Crystal record: CaCd2Zn3O6 (P3m1)

This crystal was derived from MgCd2Zn3O6 (P3m1; itself made from ZnO by substitution) by replacing Mg by Ca.

Method
The geometry is from PBE (VASP, 520 eV cutoff) under symmetry constraints. Single-point runs followed with the hybrid HSE06@PBE (GPAW). Values from the machine-learned potential PET-OMat-S follow a separate relaxation.

Computing times, on virtual CPUs of a shared server
Method | k-points | One run
PBE (VASP) | 10×10×2 | not given
HSE06@PBE (GPAW) | 6×6×1 | 3.9 min on 6 CPUs
PET-OMat-S | n/a | under 1 s on 1 CPU
One run is the wall time to compute the 12-atom cell from scratch, at fixed geometry with those k-points, plus any analysis of its bands, orbitals and charges, which differs between methods.

Properties
Band gap (eV): PBE gives 0.47, HSE06@PBE gives 1.73
Formation energy (eV/atom): PBE gives −1.468
Volume per atom (Å³): PBE gives 14.81, PET-OMat-S gives 14.80
Harmonic-mean electron mass (m_e): PBE gives 0.156
Harmonic-mean hole mass (m_e): PBE gives 0.52

In PBE the gap is direct; the valence edge is mainly O p; the conduction edge is mainly Zn s, O s and O p.

Stability
At 0 K, PET-OMat-S finds it unstable against strain.

Structure
The crystal is trigonal (P3m1). Its primitive cell in POSCAR format:
CaCd2Zn3O6
1.0
-1.7399 -3.0137 0
-1.7399 3.0137 0
0 0 -16.9445
O Ca Zn Cd
6 1 3 2
Direct
0.3333 0.6667 0.7167
0.6667 0.3333 0.8654
0.3333 0.6667 0.3821
0.6667 0.3333 0.5334
0.3333 0.6667 0.0492
0.6667 0.3333 0.1983
0.6667 0.3333 0.6686
0.3333 0.6667 0.8329
0.3333 0.6667 0.4983
0.3333 0.6667 0.1658
0.6667 0.3333 0.9979
0.6667 0.3333 0.3308

Ca has 4 O at 2.17 to 2.29 Å; Zn has 4 O at 1.97 to 2.10 Å; Cd has 4 O at 2.19 to 2.24 Å.